Computed properties of PbHgSn2Se4 (Cccm)

PbHgSn2Se4 was built from PbCdSn2S4 (I4/mmm; itself made from PbS by substitution) by replacing S by Se, then rearranging the Sn and Pb atoms into a pattern of space group Cccm, then replacing Cd by Hg.

Method
VASP relaxed the cell in r2SCAN, with PBE PAW potentials (Se, Sn_d, Hg, Pb_d), a 450 eV cutoff, Gaussian smearing of 0.1 eV. A copy was also relaxed with PBEsol (VASP) and the machine-learned potential PET-OMAD-S.

Computing times, on virtual CPUs of a shared Intel Xeon server
Method | k-points | One run
r2SCAN (VASP) | 5×5×4 | 3.7 min on 12 CPUs
PBEsol (VASP) | 5×5×4 | 2.5 min on 8 CPUs
TASK (VASP) | 5×5×4 | 18 min on 8 CPUs
HSE06 (VASP) | 3×3×2 | 18 min on 16 CPUs
PET-OMAD-S | n/a | under 1 s on 1 CPU
One run is the wall time to compute the 16-atom cell from scratch, at fixed geometry with those k-points, plus any analysis of its bands, orbitals and charges, which differs between methods.

A machine-learned potential finds that this structure, once disturbed, distorts and gains at least 12 meV per atom. The density of states is a broadened average over interpolated bands, and can be 20% or more from the value at the Fermi level itself.

Structure
The crystal is orthorhombic (Cccm). Its primitive cell in extended XYZ format, in Å:
16
Lattice="-2.9799 2.9799 -6.0575 2.9799 -2.9799 -6.0575 -5.9592 -5.9592 0" pbc="T T T"
Se 0.038 -0.038 -9.021
Se -3.018 -2.941 -2.964
Se -2.979 -5.959 -6.093
Se -2.98 0 -6.022
Se -0.038 0.038 -3.094
Se -2.941 -3.018 -9.151
Se -5.959 -2.979 -6.022
Se 0 -2.98 -6.093
Hg 0 0 0
Hg -2.98 -2.98 -6.057
Sn -5.959 -2.979 -3.029
Sn -2.98 0 -3.029
Sn 0 0 -6.057
Sn -2.98 -2.98 0
Pb 0 -2.98 -3.029
Pb -2.979 -5.959 -3.029

Stability
At 0 K, PET-OMAD-S finds no imaginary vibration at the zone centre.

Properties
Method | Formation energy (eV/atom) | Volume per atom (Å³) | Bulk modulus (GPa) | Density of states within 0.4 eV of E_F (states/eV per atom)
r2SCAN | −0.390 | 26.89 | n/a | 0.27
PBEsol | −0.371 | 25.95 | n/a | 0.29
PET-OMAD-S | −0.379 | 25.88 | 57 | n/a

It has no band gap in r2SCAN.